Computed properties of Hf2TiC3 (I4/mmm)

Hf2TiC3 was derived from Hf2TaC3 (I4/mmm; itself made from HfC by substitution) by replacing Ta by Ti.

PBEsol: plane-wave DFT (Quantum ESPRESSO), gave the structure
PET-OMat-S: machine-learned potential, relaxed for itself

Computing times, on virtual CPUs of a shared server
Method | k-points | One run
PBEsol (Quantum ESPRESSO) | 11×11×11 | 68 s on 6 CPUs
r2SCAN (VASP) | 11×11×11 | not given
PET-OMat-S | n/a | 3.2 s on 1 CPU
One run is the wall time to compute the 6-atom cell from scratch, at fixed geometry with those k-points, plus any analysis of its bands, orbitals and charges, which differs between methods.

The density of states is a broadened average over interpolated bands, and can be 20% or more from the value at the Fermi level itself. The formation energy's elemental references include diamond-cubic C.

data_Hf2TiC3
_symmetry_space_group_name_H-M 'I4/mmm'
_symmetry_Int_Tables_number 139
_cell_length_a 3.202
_cell_length_b 3.202
_cell_length_c 13.519
_cell_angle_alpha 90
_cell_angle_beta 90
_cell_angle_gamma 90
loop_
_atom_site_label
_atom_site_fract_x
_atom_site_fract_y
_atom_site_fract_z
C1 0 0 0.3375
C2 0 0 0
Hf1 0 0 0.1642
Ti1 0 0 0.5

Property | PBEsol | PET-OMat-S
Formation energy (eV/atom) | −0.934 | −0.913
Volume per atom (Å³) | 11.55 | 11.84
Bulk modulus (GPa) | n/a | 232
Density of states at E_F (states/eV per atom) | 0.14 | n/a

It has no band gap in PBEsol, and the states at the Fermi level are mainly C p and Hf d.

At 0 K, PET-OMat-S finds no imaginary vibration in a supercell of 24 atoms.